Relaxed structures: Ga5As4Sb

One point defect at a time was put into Ga5As4Sb: As vacancy (site 2 of 4); Ga-on-As antisite (site 2 of 4); As vacancy (site 4 of 4). The perfect cell has 30 atoms. Its lattice was held, and the atoms relaxed.

Ga5As4Sb (Cm), relaxed in r2SCAN (VASP):
{"group": "Cm", "cell": {"a": 13.504, "b": 4.079, "c": 9.975, "beta": 119.56}, "sites": [["As", "2a", 0.1032, 0.5, 0.153], ["As", "2a", 0.1965, 0, 0.5409], ["As", "2a", 0.4022, 0, 0.3587], ["As", "2a", 0.4973, 0.5, 0.7471], ["Ga", "2a", 0.011, 0, 0.0024], ["Ga", "2a", 0.0977, 0.5, 0.3967], ["Ga", "2a", 0.1903, 0, 0.7823], ["Ga", "2a", 0.3029, 0.5, 0.2155], ["Ga", "2a", 0.3983, 0, 0.603], ["Sb", "2a", 0.3005, 0.5, 0.9503]]}

A neutral As vacancy (site 2 of 4) in Ga5As4Sb (Cm), 30-atom cell, relaxed in r2SCAN (VASP):
29
Lattice="-6.7519 -6.1182 0.0039 -6.7519 6.1182 0.0039 4.9155 0 -8.6798" pbc="T T T"
Ga -1.641 -1.999 -8.673
Ga -8.393 -0.04 -8.669
Ga -1.8 2.039 -8.636
As -1.169 0.015 -7.325
As -1.169 4.064 -7.325
Ga -5.513 -2.059 -6.769
Ga 1.239 0.02 -6.773
Ga -6.222 2.039 -6.766
As -4.723 -4.079 -5.587
As -5.003 0.054 -5.605
As -5.003 4.025 -5.605
Ga -2.129 -4.079 -5.371
Ga -2.519 0.036 -5.247
Ga -2.519 4.042 -5.247
As -1.83 -2.009 -3.994
As -8.582 -0.03 -3.99
As -1.817 2.039 -3.988
Ga -6.093 -4.079 -3.489
Ga -6.172 -0.025 -3.449
Ga -6.172 4.103 -3.449
As -5.483 -2.049 -2.199
As -12.235 0.01 -2.195
As -5.599 2.039 -2.179
Ga -3.049 -2.086 -1.87
Ga -9.801 0.046 -1.866
Ga -3.125 2.039 -1.89
Sb -9.154 -2.061 -0.409
Sb -2.403 0.021 -0.413
Sb -9.368 2.039 -0.258

A neutral As vacancy (site 2 of 4) in Ga5As4Sb (Cm), 30-atom cell, relaxed in PBE (GPAW):
29
Lattice="-6.866 -6.2217 0.0046 -6.866 6.2217 0.0046 4.9994 0 -8.8254" pbc="T T T"
Ga -1.691 -2.03 -8.816
Ga -8.557 -0.044 -8.811
Ga -1.835 2.074 -8.789
As -1.192 0.017 -7.449
As -1.192 4.13 -7.449
Ga -5.604 -2.09 -6.89
Ga 1.262 0.016 -6.895
Ga -6.284 2.074 -6.871
As -4.815 -4.148 -5.686
As -5.073 0.049 -5.699
As -5.073 4.099 -5.699
Ga -2.192 -4.148 -5.466
Ga -2.551 0.035 -5.329
Ga -2.55 4.113 -5.329
As -1.857 -2.048 -4.061
As -8.723 -0.025 -4.057
As -1.848 2.074 -4.047
Ga -6.199 -4.148 -3.546
Ga -6.269 -0.024 -3.508
Ga -6.269 4.172 -3.508
As -5.577 -2.086 -2.23
As -12.443 0.012 -2.226
As -5.688 2.074 -2.217
Ga -3.097 -2.129 -1.894
Ga -9.963 0.055 -1.89
Ga -3.176 2.074 -1.91
Sb -9.322 -2.09 -0.421
Sb -2.456 0.016 -0.426
Sb -9.521 2.074 -0.262

A neutral Ga-on-As antisite (site 2 of 4) in Ga5As4Sb (Cm), 30-atom cell, relaxed in r2SCAN (VASP):
30
Lattice="-6.7519 -6.1182 0.0039 -6.7519 6.1182 0.0039 4.9155 0 -8.6798" pbc="T T T"
Ga -1.7 2.039 -8.652
Ga -1.684 -2.057 -8.649
Ga -8.436 0.017 -8.645
Ga -1.198 -4.079 -7.359
As -1.194 -0.001 -7.355
As -1.194 4.08 -7.355
Ga -5.555 -2.041 -6.795
Ga 1.196 0.001 -6.798
Ga -5.618 2.039 -6.763
As -4.884 -0.005 -5.571
As -4.884 4.083 -5.571
As -4.925 -4.079 -5.547
Ga -2.468 -4.079 -5.267
Ga -2.446 -0.018 -5.223
Ga -2.446 4.097 -5.223
As -1.828 -2.058 -3.967
As -8.58 0.019 -3.963
As -1.862 2.039 -3.98
Ga -6.159 0.014 -3.468
Ga -6.159 4.064 -3.468
Ga -6.206 -4.079 -3.441
As -5.566 -2.032 -2.218
As 1.186 -0.007 -2.221
As -5.548 2.039 -2.191
Ga -3.144 -2.061 -1.902
Ga -9.896 0.021 -1.898
Ga -3.118 2.039 -1.871
Sb -9.184 -2.021 -0.418
Sb -2.432 -0.018 -0.422
Sb -9.208 2.039 -0.392

A neutral Ga-on-As antisite (site 2 of 4) in Ga5As4Sb (Cm), 30-atom cell, relaxed in PBE (GPAW):
30
Lattice="-6.866 -6.2217 0.0046 -6.866 6.2217 0.0046 4.9994 0 -8.8254" pbc="T T T"
Ga -1.723 -2.087 -8.798
Ga -8.589 0.013 -8.794
Ga -1.735 2.074 -8.798
Ga -1.221 -4.148 -7.481
As -1.215 -0.001 -7.477
As -1.215 4.148 -7.477
Ga -5.644 -2.077 -6.917
Ga 1.222 0.003 -6.922
Ga -5.707 2.074 -6.888
As -4.966 -0.006 -5.67
As -4.966 4.153 -5.67
As -5.009 -4.148 -5.642
Ga -2.509 -4.148 -5.349
Ga -2.486 -0.018 -5.307
Ga -2.486 4.166 -5.307
As -1.858 -2.091 -4.027
As -8.724 0.017 -4.023
As -1.894 2.074 -4.041
Ga -6.309 -4.148 -3.499
Ga -6.26 0.014 -3.526
Ga -6.26 4.133 -3.526
As -5.657 -2.068 -2.253
As 1.209 -0.006 -2.258
As -5.64 2.074 -2.225
Ga -3.191 -2.096 -1.92
Ga -10.057 0.022 -1.916
Ga -3.168 2.074 -1.891
Sb -9.344 -2.056 -0.426
Sb -2.478 -0.018 -0.431
Sb -9.36 2.074 -0.4

A neutral As vacancy (site 4 of 4) in Ga5As4Sb (Cm), 30-atom cell, relaxed in r2SCAN (VASP):
29
Lattice="-6.7519 -6.1182 0.0039 -6.7519 6.1182 0.0039 4.9155 0 -8.6798" pbc="T T T"
Ga -1.612 -2.039 -8.652
Ga -8.556 0.036 -8.565
Ga -1.804 2.003 -8.569
As -1.2 4.079 -7.344
As -1.274 -4.028 -7.203
As -1.274 -0.051 -7.203
Ga 1.161 -0.018 -6.895
Ga -5.591 2.058 -6.891
Ga -5.557 -2.039 -6.784
As -4.935 -4.104 -5.59
As -4.935 0.026 -5.59
As -4.932 4.079 -5.589
Ga -2.459 4.079 -5.233
Ga -2.532 -3.941 -4.935
Ga -2.532 -0.138 -4.935
As -8.637 -0.009 -3.936
As -1.885 2.048 -3.94
Ga -6.216 -4.049 -3.477
Ga -6.216 -0.03 -3.477
Ga -5.753 4.079 -3.294
Ga -2.892 -2.039 -2.784
As -5.429 -2.039 -2.259
As -5.568 -6.046 -2.114
As -5.568 1.967 -2.114
Ga -9.85 0.015 -1.822
Ga -3.098 2.025 -1.825
Sb -2.5 -0.197 -0.602
Sb -9.252 2.237 -0.598
Sb -9.154 -2.039 -0.394

A neutral As vacancy (site 4 of 4) in Ga5As4Sb (Cm), 30-atom cell, relaxed in PBE (GPAW):
29
Lattice="-6.866 -6.2217 0.0046 -6.866 6.2217 0.0046 4.9994 0 -8.8254" pbc="T T T"
Ga -1.65 -2.074 -8.791
Ga -8.715 0.032 -8.715
Ga -1.849 2.042 -8.72
As -1.221 4.148 -7.472
As -1.3 -4.101 -7.329
As -1.3 -0.046 -7.329
Ga 1.179 -0.02 -7.023
Ga -5.687 2.094 -7.018
Ga -5.646 -2.074 -6.909
As -5.018 -4.173 -5.69
As -5.018 0.025 -5.69
As -5.008 4.148 -5.695
Ga -2.496 4.148 -5.321
Ga -2.572 -4.01 -5.025
Ga -2.572 -0.138 -5.025
As -8.78 -0.007 -3.993
As -1.914 2.081 -3.998
Ga -6.315 -4.113 -3.536
Ga -6.315 -0.035 -3.536
Ga -5.83 4.148 -3.35
Ga -2.95 -2.074 -2.782
As -5.524 -2.074 -2.282
As -5.654 -6.143 -2.147
As -5.654 1.995 -2.147
Ga -10.009 0.019 -1.835
Ga -3.143 2.055 -1.84
Sb -2.549 -0.206 -0.611
Sb -9.415 2.279 -0.606
Sb -9.309 -2.074 -0.402
